Relaxed structures: Ag2CdSiSe2Te2

In Ag2CdSiSe2Te2, one Cd atom in 4 was replaced by Cu or Tl. All runs used one cell of 32 atoms, in which the atoms and the lattice relaxed.

Ag2CdSiSe2Te2 (C2), relaxed in BEEF-vdW (VASP):
{"group": "C2", "cell": {"a": 13.916, "b": 6.202, "c": 6.157, "beta": 114.92}, "sites": [["Ag", "4c", 0.2496, 0.989, 0.2789], ["Cd", "2a", 0, 0.511, 0], ["Se", "4c", 0.1101, 0.2325, 0.3797], ["Si", "2b", 0, 0.0326, 0.5], ["Te", "4c", 0.1252, 0.7884, 0.8381]]}

Ag2CdSiSe2Te2 (C2), relaxed in r2SCAN+D3(BJ)-ATM (our DFT code):
{"group": "C2", "cell": {"a": 13.572, "b": 6.057, "c": 6.012, "beta": 114.88}, "sites": [["Ag", "4c", 0.2494, 0.9873, 0.2836], ["Cd", "2a", 0, 0.5122, 0], ["Se", "4c", 0.1104, 0.235, 0.3763], ["Si", "2b", 0, 0.0326, 0.5], ["Te", "4c", 0.1269, 0.7869, 0.8405]]}

Cu substituting for Cd in Ag2CdSiSe2Te2 (C2), 1 in 4, relaxed in r2SCAN (our DFT code):
32
Lattice="-2.5637 5.9904 5.3883 -2.5637 -5.9904 5.3883 13.7148 0 0.1571" pbc="T T T"
Ag 2.768 0.063 1.531
Se 7.289 -1.508 2.002
Se 0.563 1.423 2.085
Si -1.263 0.171 2.701
Si 5.553 -2.815 2.753
Se 3.715 -1.58 3.382
Se 10.601 1.382 3.467
Ag 8.425 -0.115 3.892
Ag 1.693 3.057 3.858
Ag 1.616 -3.094 3.98
Te -0.414 -1.297 4.591
Te -0.445 4.702 4.573
Te 6.212 -4.379 4.654
Te 6.456 1.705 4.676
Cd -2.564 -2.96 5.388
Cd -2.564 3.007 5.388
Cu 4.294 -5.977 5.467
Cd 4.294 0.041 5.467
Te 2.376 -4.379 6.279
Te 9.002 -1.297 6.342
Te 2.131 1.705 6.257
Te 9.033 4.702 6.361
Ag 6.971 -3.094 6.954
Ag 0.163 -0.115 7.042
Ag 6.895 3.057 7.076
Se -2.014 1.382 7.467
Se 4.873 -1.58 7.551
Si 3.034 -2.815 8.181
Si 9.85 0.171 8.233
Se 8.024 1.423 8.848
Se 1.298 -1.508 8.931
Ag 5.819 0.063 9.403

Cu substituting for Cd in Ag2CdSiSe2Te2 (C2), 1 in 4, relaxed in PBEsol (our DFT code):
32
Lattice="-2.5498 5.9397 5.359 -2.5498 -5.9397 5.359 13.4913 0 0.0852" pbc="T T T"
Ag 2.718 0.045 1.496
Se 7.203 -1.476 1.939
Se 0.587 1.421 2.061
Si 5.465 -2.79 2.71
Si -1.253 0.176 2.685
Se 3.611 -1.557 3.335
Se 10.374 1.384 3.378
Ag 8.266 -0.104 3.825
Ag 1.638 3.015 3.828
Ag 1.57 -3.059 3.939
Te 6.099 -4.363 4.611
Te -0.409 -1.29 4.576
Te 6.341 1.684 4.616
Te -0.443 4.647 4.551
Cu 4.196 -5.935 5.402
Cd -2.55 -2.927 5.359
Cd 4.196 0.041 5.402
Cd -2.55 2.981 5.359
Te 2.293 -4.363 6.192
Te 8.801 -1.29 6.227
Te 2.051 1.684 6.187
Te 8.834 4.647 6.252
Ag 6.821 -3.059 6.864
Ag 0.126 -0.104 6.978
Ag 6.753 3.015 6.975
Se -1.983 1.384 7.425
Se 4.781 -1.557 7.468
Si 2.927 -2.79 8.093
Si 9.644 0.176 8.118
Se 7.804 1.421 8.742
Se 1.189 -1.476 8.864
Ag 5.674 0.045 9.307

Cu substituting for Cd in Ag2CdSiSe2Te2 (C2), 1 in 4, relaxed in BEEF-vdW (VASP):
32
Lattice="-2.6104 6.1118 5.4943 -2.6104 -6.1118 5.4943 13.9588 0 0.1574" pbc="T T T"
Ag 2.824 0.057 1.541
Se 7.411 -1.555 2.055
Se 0.562 1.44 2.129
Si 5.653 -2.871 2.811
Si -1.288 0.18 2.753
Se 3.791 -1.624 3.442
Se 10.799 1.401 3.527
Ag 8.56 -0.117 3.986
Ag 1.714 3.107 3.954
Ag 1.63 -3.155 4.077
Te -0.456 4.805 4.643
Te 6.316 -4.458 4.73
Te -0.429 -1.308 4.666
Te 6.562 1.751 4.746
Cd -2.61 -3.011 5.494
Cd -2.61 3.079 5.494
Cu 4.369 -6.094 5.573
Cd 4.369 0.047 5.573
Te 2.422 -4.458 6.416
Te 2.176 1.751 6.4
Te 9.167 -1.308 6.48
Te 9.194 4.805 6.503
Ag 7.108 -3.155 7.069
Ag 0.178 -0.117 7.16
Ag 7.024 3.107 7.192
Se -2.061 1.401 7.619
Se 4.947 -1.624 7.704
Si 3.085 -2.871 8.335
Si 10.026 0.18 8.393
Se 8.176 1.44 9.017
Se 1.327 -1.555 9.091
Ag 5.914 0.057 9.605

Cu substituting for Cd in Ag2CdSiSe2Te2 (C2), 1 in 4, relaxed in HSE06 (our DFT code):
32
Lattice="-2.5778 5.9892 5.4178 -2.5778 -5.9892 5.4178 13.7675 0 0.1472" pbc="T T T"
Ag 2.771 0.065 1.525
Se 7.328 -1.518 2.045
Se 0.551 1.42 2.11
Si -1.272 0.163 2.711
Si 5.596 -2.824 2.776
Se 3.751 -1.588 3.382
Se 10.651 1.383 3.458
Ag 8.448 -0.079 3.938
Ag 1.68 3.062 3.914
Ag 1.617 -3.06 4.012
Te -0.447 -1.292 4.609
Te -0.475 4.699 4.594
Te 6.238 -4.371 4.67
Te 6.438 1.708 4.682
Cd -2.578 -2.988 5.418
Cd -2.578 2.978 5.418
Cd 4.306 0.006 5.491
Cu 4.306 5.985 5.491
Te 2.374 -4.371 6.313
Te 2.174 1.708 6.301
Te 9.059 -1.292 6.374
Te 9.087 4.699 6.388
Ag 6.995 -3.06 6.971
Ag 0.164 -0.079 7.044
Ag 6.932 3.062 7.069
Se -2.039 1.383 7.524
Se 4.861 -1.588 7.601
Si 3.016 -2.824 8.207
Si 9.884 0.163 8.272
Se 1.284 -1.518 8.938
Se 8.06 1.42 8.873
Ag 5.841 0.065 9.458

Tl substituting for Cd in Ag2CdSiSe2Te2 (C2), 1 in 4, relaxed in r2SCAN (our DFT code):
32
Lattice="-2.6128 6.181 5.5494 -2.6128 -6.181 5.5494 13.5053 0 -0.0642" pbc="T T T"
Ag 2.64 -0.097 1.549
Se 0.499 1.421 2.098
Se 7.346 -1.706 2.201
Si 12.179 0.192 2.696
Si 5.499 -2.895 2.784
Se 3.674 -1.64 3.424
Se 10.378 1.454 3.38
Ag 1.511 -3.096 3.923
Ag 8.259 -0.021 4.011
Ag 1.47 2.977 3.996
Te 6.405 -4.314 4.643
Te -0.514 -1.314 4.638
Te 6.227 1.792 4.595
Te -0.481 4.853 4.67
Tl 4.14 -6.144 5.517
Cd -2.613 -3.061 5.549
Cd 4.14 0.058 5.517
Cd -2.613 3.14 5.549
Te 1.875 -4.314 6.392
Te 8.794 -1.314 6.396
Te 2.053 1.792 6.439
Te 8.761 4.853 6.364
Ag 0.02 -0.021 7.024
Ag 6.81 2.977 7.038
Ag 6.768 -3.096 7.112
Se 4.606 -1.64 7.611
Se -2.098 1.454 7.654
Si 2.781 -2.895 8.251
Si -3.899 0.192 8.339
Se 0.934 -1.706 8.834
Se 7.78 1.421 8.936
Ag 5.64 -0.097 9.486

Tl substituting for Cd in Ag2CdSiSe2Te2 (C2), 1 in 4, relaxed in PBEsol (our DFT code):
32
Lattice="-2.6009 6.1383 5.5233 -2.6009 -6.1383 5.5233 13.2551 0 -0.1526" pbc="T T T"
Ag 2.59 -0.099 1.508
Se 7.228 -1.678 2.132
Se 0.52 1.418 2.079
Si 11.937 0.194 2.597
Si 5.371 -2.868 2.721
Se 10.125 1.453 3.291
Se 3.538 -1.617 3.374
Ag 1.45 -3.088 3.889
Ag 8.077 -0.028 3.931
Ag 1.416 2.961 3.953
Te 6.105 1.771 4.542
Te 6.275 -4.292 4.578
Te -0.516 -1.322 4.622
Te -0.483 4.809 4.651
Tl 4.027 -6.094 5.447
Cd 4.027 0.063 5.447
Cd -2.601 -3.045 5.523
Cd -2.601 3.123 5.523
Te 8.536 4.809 6.243
Te 1.779 -4.292 6.316
Te 8.57 -1.322 6.272
Te 1.948 1.771 6.352
Ag 6.637 2.961 6.941
Ag 6.603 -3.088 7.005
Ag -0.024 -0.028 6.963
Se 4.516 -1.617 7.52
Se -2.071 1.453 7.603
Si 2.682 -2.868 8.173
Si -3.884 0.194 8.297
Se 0.826 -1.678 8.762
Se 7.533 1.418 8.815
Ag 5.464 -0.099 9.386

Tl substituting for Cd in Ag2CdSiSe2Te2 (C2), 1 in 4, relaxed in BEEF-vdW (VASP):
32
Lattice="-2.6682 6.307 5.666 -2.6682 -6.307 5.666 13.7462 0 -0.0868" pbc="T T T"
Ag 2.698 -0.108 1.562
Se 0.496 1.435 2.144
Se 7.463 -1.754 2.245
Si 12.394 0.2 2.731
Si 5.594 -2.951 2.833
Se 10.57 1.468 3.429
Se 3.746 -1.689 3.485
Ag 1.526 -3.172 4.012
Ag 8.394 -0.024 4.099
Ag 1.482 3.034 4.084
Te 6.517 -4.388 4.708
Te -0.528 -1.333 4.713
Te 6.331 1.842 4.663
Te -0.496 4.964 4.748
Tl 4.205 -6.263 5.623
Cd 4.205 0.078 5.623
Cd -2.668 -3.105 5.666
Cd -2.668 3.225 5.666
Te 1.893 -4.388 6.537
Te 8.938 -1.333 6.532
Te 8.906 4.964 6.497
Te 2.079 1.842 6.582
Ag 0.015 -0.024 7.146
Ag 6.883 -3.172 7.233
Ag 6.928 3.034 7.161
Se 4.664 -1.689 7.76
Se -2.16 1.468 7.816
Si 2.816 -2.951 8.412
Si -3.984 0.2 8.514
Se 0.947 -1.754 9
Se 7.914 1.435 9.101
Ag 5.711 -0.108 9.684

Tl substituting for Cd in Ag2CdSiSe2Te2 (C2), 1 in 4, relaxed in r2SCAN+D3(BJ)-ATM (our DFT code):
32
Lattice="-2.5963 6.1545 5.5233 -2.5963 -6.1545 5.5233 13.4099 0 -0.0684" pbc="T T T"
Ag 2.618 -0.122 1.55
Se 0.501 1.415 2.071
Se 7.298 -1.689 2.161
Si 12.092 0.196 2.678
Si 5.462 -2.874 2.767
Se 3.646 -1.629 3.424
Se 10.301 1.451 3.378
Ag 1.509 -3.102 3.891
Ag 8.207 -0.043 3.981
Ag 1.463 2.939 3.968
Te 6.383 -4.29 4.612
Te -0.497 -1.311 4.609
Te 6.2 1.785 4.563
Te -0.462 4.832 4.642
Tl 4.109 -6.08 5.489
Cd -2.596 -3.027 5.523
Cd 4.109 0.087 5.489
Cd -2.596 3.152 5.523
Te 8.679 4.832 6.336
Te 1.834 -4.29 6.367
Te 8.714 -1.311 6.369
Te 2.018 1.785 6.415
Ag 0.01 -0.043 6.997
Ag 6.754 2.939 7.01
Ag 6.708 -3.102 7.087
Se 4.571 -1.629 7.554
Se -2.083 1.451 7.6
Si 2.755 -2.874 8.212
Si -3.874 0.196 8.3
Se 0.919 -1.689 8.817
Se 7.717 1.415 8.908
Ag 5.6 -0.122 9.428
